Relaxed structures: Zr3Ti2TaN6

Films of Zr3Ti2TaN6 with (010) faces were cut to different thicknesses. Each has the bulk's composition, and bare surfaces. Indices refer to the conventional cell of the ordered crystal (C2/m). On the hexagonal axes of the simpler crystal in which Ti and Ta aren't told apart, (010) is of the type {11-20}. The in-plane lattice was held at the bulk's, and all atoms relaxed.

Zr3Ti2TaN6 (C2/m), relaxed in PBEsol:
{"group": "C2/m", "cell": {"a": 5.406, "b": 9.362, "c": 5.394, "beta": 109.44}, "sites": [["N", "4i", 0.2418, 0, 0.7344], ["N", "8j", 0.2459, 0.3318, 0.7328], ["Ta", "2d", 0, 0.5, 0.5], ["Ti", "4h", 0, 0.1659, 0.5], ["Zr", "2a", 0, 0, 0], ["Zr", "4g", 0, 0.332, 0]]}

The (010) surface of Zr3Ti2TaN6 (C2/m), 4.7 Å film, relaxed in r2SCAN:
12
Lattice="5.4288 0.0005 0 -1.8133 5.1332 0 0 0 16.1513" pbc="T T F"
Zr 0 0 6.583
N 3.527 1.286 6.565
N 0.088 3.848 6.565
Ti 1.808 2.567 6.746
Ta 2.714 0 8.076
N 0.959 1.296 8.076
Zr -0.907 2.567 8.076
N 2.657 3.838 8.076
Ti 1.808 2.567 9.405
Zr 0 0 9.568
N 3.527 1.286 9.586
N 0.088 3.848 9.586

The (010) surface of Zr3Ti2TaN6 (C2/m), 4.7 Å film, relaxed in PBEsol:
12
Lattice="5.3943 0.0018 0 -1.8006 5.0973 0 0 0 16.1513" pbc="T T F"
Zr 0 0 6.592
N 3.506 1.28 6.561
N 0.088 3.819 6.561
Ti 1.797 2.55 6.749
Ta 2.697 0.001 8.076
N 0.95 1.289 8.076
Zr -0.9 2.549 8.076
N 2.643 3.81 8.076
Ti 1.797 2.55 9.402
Zr 0 0 9.56
N 3.506 1.28 9.59
N 0.088 3.819 9.59

The (010) surface of Zr3Ti2TaN6 (C2/m), 9.4 Å film, relaxed in r2SCAN:
24
Lattice="5.4288 0.0005 0 -1.8133 5.1332 0 0 0 20.8331" pbc="T T F"
Zr 0 0 6.579
N 3.525 1.295 6.556
N 0.09 3.839 6.556
Ti 1.808 2.567 6.764
Ta 2.714 0 7.96
N 0.959 1.308 8.04
Zr -0.907 2.567 7.975
N 2.656 3.826 8.04
Zr 0 0 9.605
N 3.542 1.266 9.65
Ti 1.808 2.567 9.579
N 0.074 3.867 9.65
N 0.98 1.301 11.183
Zr -0.907 2.567 11.228
N 2.635 3.833 11.183
Ti 2.714 0 11.254
N 3.563 1.259 12.794
N 0.053 3.875 12.794
Zr 0 0 12.859
Ta 1.808 2.567 12.873
Ti 2.714 0 14.069
N 0.997 1.272 14.277
Zr -0.907 2.567 14.254
N 2.618 3.861 14.277

The (010) surface of Zr3Ti2TaN6 (C2/m), 9.4 Å film, relaxed in PBEsol:
24
Lattice="5.3943 0.0018 0 -1.8006 5.0973 0 0 0 20.8331" pbc="T T F"
Zr 0 0 6.607
N 3.504 1.29 6.566
N 0.09 3.809 6.566
Ti 1.797 2.55 6.783
Ta 2.697 0.001 7.989
Zr -0.9 2.549 8.005
N 0.952 1.298 8.055
N 2.642 3.801 8.055
Zr 0 0 9.616
Ti 1.797 2.55 9.59
N 3.514 1.254 9.658
N 0.08 3.845 9.658
Ti 2.697 0.001 11.243
N 0.98 1.296 11.175
Zr -0.9 2.549 11.217
N 2.614 3.803 11.175
Zr 0 0 12.828
N 3.542 1.252 12.778
Ta 1.797 2.55 12.844
N 0.052 3.847 12.778
Ti 2.697 0.001 14.05
Zr -0.9 2.549 14.226
N 0.99 1.261 14.267
N 2.604 3.839 14.267

The (010) surface of Zr3Ti2TaN6 (C2/m), 14.0 Å film, relaxed in r2SCAN:
36
Lattice="5.4288 0.0005 0 -1.8133 5.1332 0 0 0 25.515" pbc="T T F"
N 3.524 1.293 6.541
N 0.092 3.84 6.541
Zr 0 0 6.558
Ti 1.808 2.567 6.749
Ta 2.714 0 7.947
N 0.961 1.309 8.016
Zr -0.907 2.567 7.956
N 2.655 3.825 8.016
Zr 0 0 9.591
N 3.539 1.267 9.635
Ti 1.808 2.567 9.586
N 0.076 3.867 9.635
N 0.984 1.297 11.165
Zr -0.907 2.567 11.206
N 2.632 3.836 11.165
Ti 2.714 0 11.271
Zr 0 0 12.757
N 3.557 1.244 12.757
Ta 1.808 2.567 12.757
N 0.058 3.89 12.757
Ti 2.714 0 14.244
N 0.984 1.297 14.35
Zr -0.907 2.567 14.309
N 2.632 3.836 14.35
Zr 0 0 15.924
N 3.539 1.267 15.88
Ti 1.808 2.567 15.929
N 0.076 3.867 15.88
N 0.961 1.309 17.499
N 2.655 3.825 17.499
Ta 2.714 0 17.568
Zr -0.907 2.567 17.559
Ti 1.808 2.567 18.766
Zr 0 0 18.957
N 3.524 1.293 18.974
N 0.092 3.84 18.974

The (010) surface of Zr3Ti2TaN6 (C2/m), 14.0 Å film, relaxed in PBEsol:
36
Lattice="5.3943 0.0018 0 -1.8006 5.0973 0 0 0 25.515" pbc="T T F"
Zr 0 0 6.604
N 3.503 1.289 6.566
N 0.091 3.81 6.566
Ti 1.797 2.55 6.785
Ta 2.697 0.001 7.994
Zr -0.9 2.549 8.006
N 0.953 1.298 8.051
N 2.641 3.801 8.051
Zr 0 0 9.623
Ti 1.797 2.55 9.611
N 3.512 1.255 9.66
N 0.081 3.844 9.66
N 0.982 1.292 11.172
Zr -0.9 2.549 11.215
N 2.612 3.807 11.172
Ti 2.697 0.001 11.272
Zr 0 0 12.757
N 3.533 1.234 12.757
Ta 1.797 2.55 12.757
N 0.061 3.865 12.757
Ti 2.697 0.001 14.243
N 0.982 1.292 14.343
Zr -0.9 2.549 14.3
N 2.612 3.807 14.343
Zr 0 0 15.892
N 3.512 1.255 15.855
Ti 1.797 2.55 15.904
N 0.081 3.844 15.855
Ta 2.697 0.001 17.521
N 0.953 1.298 17.464
Zr -0.9 2.549 17.509
N 2.641 3.801 17.464
Ti 1.797 2.55 18.73
Zr 0 0 18.911
N 3.503 1.289 18.949
N 0.091 3.81 18.949
